Relaxed structures: Cd6TeS3Se2

Biaxial strain was applied to Cd6TeS3Se2 in the (001) plane. Positive strain is tensile. Indices refer to the conventional cell of the ordered crystal (Cm). The atoms and the rest of the lattice relaxed, so that the only stress is the imposed one.

Cd6TeS3Se2 (Cm), -1% biaxial strain in the (001) plane, relaxed in r2SCAN:
{"group": "Cm", "cell": {"a": 15.717, "b": 4.263, "c": 10.321, "beta": 105.24}, "sites": [["Cd", "2a", 0.0553, 0, 0.6155], ["Cd", "2a", 0.1071, 0, 0.203], ["Cd", "2a", 0.2166, 0.5, 0.943], ["Cd", "2a", 0.2769, 0.5, 0.5847], ["Cd", "2a", 0.3943, 0, 0.2701], ["Cd", "2a", 0.4473, 0, 0.8811], ["S", "2a", 0.0933, 0.5, 0.0616], ["S", "2a", 0.147, 0.5, 0.6898], ["S", "2a", 0.4331, 0.5, 0.7406], ["Se", "2a", 0.3193, 0, 0.0077], ["Se", "2a", 0.492, 0.5, 0.3494], ["Te", "2a", 0.2637, 0, 0.4074]]}

Cd6TeS3Se2 (Cm), -1% biaxial strain in the (001) plane, relaxed in PBE:
{"group": "Cm", "cell": {"a": 15.861, "b": 4.297, "c": 10.42, "beta": 105.24}, "sites": [["Cd", "2a", 0.0558, 0, 0.6164], ["Cd", "2a", 0.1066, 0, 0.2027], ["Cd", "2a", 0.2166, 0.5, 0.9427], ["Cd", "2a", 0.2772, 0.5, 0.5836], ["Cd", "2a", 0.3942, 0, 0.271], ["Cd", "2a", 0.4471, 0, 0.8813], ["S", "2a", 0.0933, 0.5, 0.061], ["S", "2a", 0.1478, 0.5, 0.6897], ["S", "2a", 0.433, 0.5, 0.7404], ["Se", "2a", 0.3194, 0, 0.0085], ["Se", "2a", 0.492, 0.5, 0.3498], ["Te", "2a", 0.263, 0, 0.4067]]}

Cd6TeS3Se2 (Cm), -0.5% biaxial strain in the (001) plane, relaxed in r2SCAN:
{"group": "Cm", "cell": {"a": 15.796, "b": 4.284, "c": 10.264, "beta": 105.34}, "sites": [["Cd", "2a", 0.0555, 0, 0.6161], ["Cd", "2a", 0.1071, 0, 0.2033], ["Cd", "2a", 0.2167, 0.5, 0.9435], ["Cd", "2a", 0.2771, 0.5, 0.5852], ["Cd", "2a", 0.3944, 0, 0.2703], ["Cd", "2a", 0.4475, 0, 0.8814], ["S", "2a", 0.0936, 0.5, 0.062], ["S", "2a", 0.1467, 0.5, 0.6888], ["S", "2a", 0.4334, 0.5, 0.7411], ["Se", "2a", 0.3187, 0, 0.0064], ["Se", "2a", 0.4914, 0.5, 0.3483], ["Te", "2a", 0.2639, 0, 0.4078]]}

Cd6TeS3Se2 (Cm), -0.5% biaxial strain in the (001) plane, relaxed in PBE:
{"group": "Cm", "cell": {"a": 15.941, "b": 4.319, "c": 10.367, "beta": 105.33}, "sites": [["Cd", "2a", 0.056, 0, 0.6169], ["Cd", "2a", 0.1066, 0, 0.203], ["Cd", "2a", 0.2167, 0.5, 0.9431], ["Cd", "2a", 0.2774, 0.5, 0.584], ["Cd", "2a", 0.3942, 0, 0.2711], ["Cd", "2a", 0.4473, 0, 0.8816], ["S", "2a", 0.0936, 0.5, 0.0614], ["S", "2a", 0.1474, 0.5, 0.6887], ["S", "2a", 0.4332, 0.5, 0.7408], ["Se", "2a", 0.3189, 0, 0.0072], ["Se", "2a", 0.4914, 0.5, 0.3489], ["Te", "2a", 0.2633, 0, 0.4071]]}

Cd6TeS3Se2 (Cm), +0.5% biaxial strain in the (001) plane, relaxed in r2SCAN:
{"group": "Cm", "cell": {"a": 15.955, "b": 4.327, "c": 10.149, "beta": 105.53}, "sites": [["Cd", "2a", 0.0559, 0, 0.6172], ["Cd", "2a", 0.1071, 0, 0.204], ["Cd", "2a", 0.2169, 0.5, 0.9442], ["Cd", "2a", 0.2774, 0.5, 0.5863], ["Cd", "2a", 0.3945, 0, 0.2705], ["Cd", "2a", 0.4479, 0, 0.882], ["S", "2a", 0.0942, 0.5, 0.0629], ["S", "2a", 0.1459, 0.5, 0.6866], ["S", "2a", 0.4339, 0.5, 0.7421], ["Se", "2a", 0.3175, 0, 0.0035], ["Se", "2a", 0.4901, 0.5, 0.3462], ["Te", "2a", 0.2645, 0, 0.4086]]}

Cd6TeS3Se2 (Cm), +0.5% biaxial strain in the (001) plane, relaxed in PBE:
{"group": "Cm", "cell": {"a": 16.101, "b": 4.362, "c": 10.26, "beta": 105.52}, "sites": [["Cd", "2a", 0.0562, 0, 0.6179], ["Cd", "2a", 0.1067, 0, 0.2038], ["Cd", "2a", 0.2168, 0.5, 0.9437], ["Cd", "2a", 0.2777, 0.5, 0.5849], ["Cd", "2a", 0.3943, 0, 0.2712], ["Cd", "2a", 0.4477, 0, 0.8823], ["S", "2a", 0.0942, 0.5, 0.0624], ["S", "2a", 0.1467, 0.5, 0.6867], ["S", "2a", 0.4337, 0.5, 0.7418], ["Se", "2a", 0.3178, 0, 0.0046], ["Se", "2a", 0.4902, 0.5, 0.3469], ["Te", "2a", 0.2639, 0, 0.4079]]}

Cd6TeS3Se2 (Cm), +1% biaxial strain in the (001) plane, relaxed in r2SCAN:
{"group": "Cm", "cell": {"a": 16.034, "b": 4.349, "c": 10.091, "beta": 105.64}, "sites": [["Cd", "2a", 0.0561, 0, 0.6177], ["Cd", "2a", 0.1072, 0, 0.2045], ["Cd", "2a", 0.217, 0.5, 0.9446], ["Cd", "2a", 0.2776, 0.5, 0.5869], ["Cd", "2a", 0.3945, 0, 0.2705], ["Cd", "2a", 0.4481, 0, 0.8824], ["S", "2a", 0.0945, 0.5, 0.0634], ["S", "2a", 0.1455, 0.5, 0.6854], ["S", "2a", 0.4342, 0.5, 0.7426], ["Se", "2a", 0.3169, 0, 0.002], ["Se", "2a", 0.4894, 0.5, 0.345], ["Te", "2a", 0.2648, 0, 0.4091]]}

Cd6TeS3Se2 (Cm), +1% biaxial strain in the (001) plane, relaxed in PBE:
{"group": "Cm", "cell": {"a": 16.182, "b": 4.384, "c": 10.206, "beta": 105.62}, "sites": [["Cd", "2a", 0.0563, 0, 0.6183], ["Cd", "2a", 0.1068, 0, 0.2043], ["Cd", "2a", 0.2169, 0.5, 0.944], ["Cd", "2a", 0.2778, 0.5, 0.5854], ["Cd", "2a", 0.3943, 0, 0.2712], ["Cd", "2a", 0.448, 0, 0.8827], ["S", "2a", 0.0945, 0.5, 0.0629], ["S", "2a", 0.1464, 0.5, 0.6856], ["S", "2a", 0.434, 0.5, 0.7423], ["Se", "2a", 0.3172, 0, 0.0033], ["Se", "2a", 0.4896, 0.5, 0.3458], ["Te", "2a", 0.2642, 0, 0.4083]]}

Cd6TeS3Se2 (Cm), +1% biaxial strain in the (001) plane, other dimensions held, relaxed in r2SCAN:
{"group": "Cm", "cell": {"a": 16.034, "b": 4.349, "c": 10.212, "beta": 105.59}, "sites": [["Cd", "2a", 0.056, 0, 0.6174], ["Cd", "2a", 0.1069, 0, 0.204], ["Cd", "2a", 0.2168, 0.5, 0.944], ["Cd", "2a", 0.2775, 0.5, 0.5857], ["Cd", "2a", 0.3945, 0, 0.2707], ["Cd", "2a", 0.4478, 0, 0.8822], ["S", "2a", 0.0943, 0.5, 0.0627], ["S", "2a", 0.1463, 0.5, 0.6866], ["S", "2a", 0.4339, 0.5, 0.7422], ["Se", "2a", 0.3176, 0, 0.0039], ["Se", "2a", 0.4901, 0.5, 0.3463], ["Te", "2a", 0.2644, 0, 0.4084]]}

Cd6TeS3Se2 (Cm), +1% biaxial strain in the (001) plane, other dimensions held, relaxed in PBE:
{"group": "Cm", "cell": {"a": 16.182, "b": 4.384, "c": 10.321, "beta": 105.58}, "sites": [["Cd", "2a", 0.0563, 0, 0.618], ["Cd", "2a", 0.1065, 0, 0.2039], ["Cd", "2a", 0.2168, 0.5, 0.9434], ["Cd", "2a", 0.2778, 0.5, 0.5844], ["Cd", "2a", 0.3943, 0, 0.2713], ["Cd", "2a", 0.4477, 0, 0.8825], ["S", "2a", 0.0942, 0.5, 0.0623], ["S", "2a", 0.147, 0.5, 0.6866], ["S", "2a", 0.4337, 0.5, 0.7419], ["Se", "2a", 0.3178, 0, 0.0049], ["Se", "2a", 0.4901, 0.5, 0.3469], ["Te", "2a", 0.2639, 0, 0.4078]]}
